Relaxed structures: HfPtSe3Te

In HfPtSe3Te, every Hf atom was replaced by Ti or Zr. Each began in the structure of HfPtSe3Te, and the atoms and the lattice relaxed within its symmetry.

HfPtSe3Te (P3m1), relaxed in LDA (GPAW):
{"group": "P3m1", "cell": {"a": 3.753, "c": 11.221}, "sites": [["Hf", "1a", 0, 0, 0.5055], ["Pt", "1a", 0, 0, 0.9912], ["Se", "1b", "1/3", "2/3", 0.6423], ["Se", "1c", "2/3", "1/3", 0.3675], ["Se", "1c", "2/3", "1/3", 0.8758], ["Te", "1b", "1/3", "2/3", 0.1177]]}

HfPtSe3Te (P3m1), relaxed in vdW-DF2 (VASP):
{"group": "P3m1", "cell": {"a": 3.947, "c": 12.636}, "sites": [["Hf", "1a", 0, 0, 0.5067], ["Pt", "1a", 0, 0, 0.9908], ["Se", "1b", "1/3", "2/3", 0.6289], ["Se", "1c", "2/3", "1/3", 0.3829], ["Se", "1c", "2/3", "1/3", 0.8811], ["Te", "1b", "1/3", "2/3", 0.1094]]}

HfPtSe3Te (P3m1), relaxed in r2SCAN+rVV10 (VASP):
{"group": "P3m1", "cell": {"a": 3.801, "c": 12.046}, "sites": [["Hf", "1a", 0, 0, 0.5064], ["Pt", "1a", 0, 0, 0.9908], ["Se", "1b", "1/3", "2/3", 0.6331], ["Se", "1c", "2/3", "1/3", 0.3782], ["Se", "1c", "2/3", "1/3", 0.8812], ["Te", "1b", "1/3", "2/3", 0.1102]]}

HfPtSe3Te (P3m1), relaxed in HSE06+D3(BJ) (our DFT code):
{"group": "P3m1", "cell": {"a": 3.76, "c": 11.315}, "sites": [["Hf", "1a", 0, 0, 0.5059], ["Pt", "1a", 0, 0, 0.9907], ["Se", "1b", "1/3", "2/3", 0.642], ["Se", "1c", "2/3", "1/3", 0.3679], ["Se", "1c", "2/3", "1/3", 0.8766], ["Te", "1b", "1/3", "2/3", 0.1168]]}

HfPtSe3Te (P3m1), relaxed in vdW-DF (SIESTA):
{"group": "P3m1", "cell": {"a": 3.891, "c": 12.695}, "sites": [["Hf", "1a", 0, 0, 0.5068], ["Pt", "1a", 0, 0, 0.99], ["Se", "1b", "1/3", "2/3", 0.6286], ["Se", "1c", "2/3", "1/3", 0.3836], ["Se", "1c", "2/3", "1/3", 0.8822], ["Te", "1b", "1/3", "2/3", 0.1089]]}

TiPtSe3Te (P3m1), relaxed in LDA (GPAW):
{"group": "P3m1", "cell": {"a": 3.684, "c": 10.809}, "sites": [["Pt", "1a", 0, 0, 0.9908], ["Se", "1b", "1/3", "2/3", 0.6382], ["Se", "1c", "2/3", "1/3", 0.3715], ["Se", "1c", "2/3", "1/3", 0.8676], ["Te", "1b", "1/3", "2/3", 0.1267], ["Ti", "1a", 0, 0, 0.5053]]}

TiPtSe3Te (P3m1), relaxed in vdW-DF2 (VASP):
{"group": "P3m1", "cell": {"a": 3.879, "c": 12.171}, "sites": [["Pt", "1a", 0, 0, 0.99], ["Se", "1b", "1/3", "2/3", 0.6267], ["Se", "1c", "2/3", "1/3", 0.3856], ["Se", "1c", "2/3", "1/3", 0.8741], ["Te", "1b", "1/3", "2/3", 0.1166], ["Ti", "1a", 0, 0, 0.5069]]}

ZrPtSe3Te (P3m1), relaxed in rVV10 (our DFT code):
{"group": "P3m1", "cell": {"a": 3.882, "c": 11.721}, "sites": [["Pt", "1a", 0, 0, 0.9911], ["Se", "1b", "1/3", "2/3", 0.6399], ["Se", "1c", "2/3", "1/3", 0.3701], ["Se", "1c", "2/3", "1/3", 0.8772], ["Te", "1b", "1/3", "2/3", 0.1159], ["Zr", "1a", 0, 0, 0.5058]]}

ZrPtSe3Te (P3m1), relaxed in LDA (GPAW):
{"group": "P3m1", "cell": {"a": 3.764, "c": 11.092}, "sites": [["Pt", "1a", 0, 0, 0.9918], ["Se", "1b", "1/3", "2/3", 0.6452], ["Se", "1c", "2/3", "1/3", 0.3632], ["Se", "1c", "2/3", "1/3", 0.8757], ["Te", "1b", "1/3", "2/3", 0.1191], ["Zr", "1a", 0, 0, 0.505]]}

ZrPtSe3Te (P3m1), relaxed in vdW-DF2 (VASP):
{"group": "P3m1", "cell": {"a": 3.966, "c": 12.501}, "sites": [["Pt", "1a", 0, 0, 0.9912], ["Se", "1b", "1/3", "2/3", 0.6315], ["Se", "1c", "2/3", "1/3", 0.3797], ["Se", "1c", "2/3", "1/3", 0.8811], ["Te", "1b", "1/3", "2/3", 0.1102], ["Zr", "1a", 0, 0, 0.5064]]}

ZrPtSe3Te (P3m1), relaxed in r2SCAN+rVV10 (VASP):
{"group": "P3m1", "cell": {"a": 3.824, "c": 11.854}, "sites": [["Pt", "1a", 0, 0, 0.9913], ["Se", "1b", "1/3", "2/3", 0.6368], ["Se", "1c", "2/3", "1/3", 0.3735], ["Se", "1c", "2/3", "1/3", 0.8811], ["Te", "1b", "1/3", "2/3", 0.1114], ["Zr", "1a", 0, 0, 0.506]]}

ZrPtSe3Te (P3m1), relaxed in HSE06+D3(BJ) (our DFT code):
{"group": "P3m1", "cell": {"a": 3.767, "c": 11.164}, "sites": [["Pt", "1a", 0, 0, 0.9913], ["Se", "1b", "1/3", "2/3", 0.6444], ["Se", "1c", "2/3", "1/3", 0.3641], ["Se", "1c", "2/3", "1/3", 0.8763], ["Te", "1b", "1/3", "2/3", 0.1185], ["Zr", "1a", 0, 0, 0.5053]]}

ZrPtSe3Te (P3m1), relaxed in vdW-DF (SIESTA):
{"group": "P3m1", "cell": {"a": 3.91, "c": 12.556}, "sites": [["Pt", "1a", 0, 0, 0.9908], ["Se", "1b", "1/3", "2/3", 0.6307], ["Se", "1c", "2/3", "1/3", 0.3798], ["Se", "1c", "2/3", "1/3", 0.8826], ["Te", "1b", "1/3", "2/3", 0.1101], ["Zr", "1a", 0, 0, 0.506]]}

TiPtSe3Te (P3m1), held on the lattice of HfPtSe3Te, relaxed in r2SCAN+D3(BJ) (our DFT code):
{"group": "P3m1", "cell": {"a": 3.8, "c": 11.97}, "sites": [["Pt", "1a", 0, 0, 0.9907], ["Se", "1b", "1/3", "2/3", 0.6243], ["Se", "1c", "2/3", "1/3", 0.3867], ["Se", "1c", "2/3", "1/3", 0.8805], ["Te", "1b", "1/3", "2/3", 0.1115], ["Ti", "1a", 0, 0, 0.5063]]}

TiPtSe3Te (P3m1), held on the lattice of HfPtSe3Te, relaxed in rVV10 (our DFT code):
{"group": "P3m1", "cell": {"a": 3.868, "c": 11.852}, "sites": [["Pt", "1a", 0, 0, 0.9907], ["Se", "1b", "1/3", "2/3", 0.6273], ["Se", "1c", "2/3", "1/3", 0.3834], ["Se", "1c", "2/3", "1/3", 0.8765], ["Te", "1b", "1/3", "2/3", 0.1162], ["Ti", "1a", 0, 0, 0.506]]}

TiPtSe3Te (P3m1), held on the lattice of HfPtSe3Te, relaxed in LDA (GPAW):
{"group": "P3m1", "cell": {"a": 3.752, "c": 11.221}, "sites": [["Pt", "1a", 0, 0, 0.9921], ["Se", "1b", "1/3", "2/3", 0.6306], ["Se", "1c", "2/3", "1/3", 0.3771], ["Se", "1c", "2/3", "1/3", 0.8756], ["Te", "1b", "1/3", "2/3", 0.12], ["Ti", "1a", 0, 0, 0.5046]]}

TiPtSe3Te (P3m1), held on the lattice of HfPtSe3Te, relaxed in vdW-DF2 (VASP):
{"group": "P3m1", "cell": {"a": 3.947, "c": 12.63}, "sites": [["Pt", "1a", 0, 0, 0.9905], ["Se", "1b", "1/3", "2/3", 0.6207], ["Se", "1c", "2/3", "1/3", 0.3916], ["Se", "1c", "2/3", "1/3", 0.8803], ["Te", "1b", "1/3", "2/3", 0.11], ["Ti", "1a", 0, 0, 0.507]]}

TiPtSe3Te (P3m1), held on the lattice of HfPtSe3Te, relaxed in HSE06+D3(BJ) (our DFT code):
{"group": "P3m1", "cell": {"a": 3.759, "c": 11.315}, "sites": [["Pt", "1a", 0, 0, 0.9915], ["Se", "1b", "1/3", "2/3", 0.6298], ["Se", "1c", "2/3", "1/3", 0.3786], ["Se", "1c", "2/3", "1/3", 0.8763], ["Te", "1b", "1/3", "2/3", 0.1187], ["Ti", "1a", 0, 0, 0.5051]]}
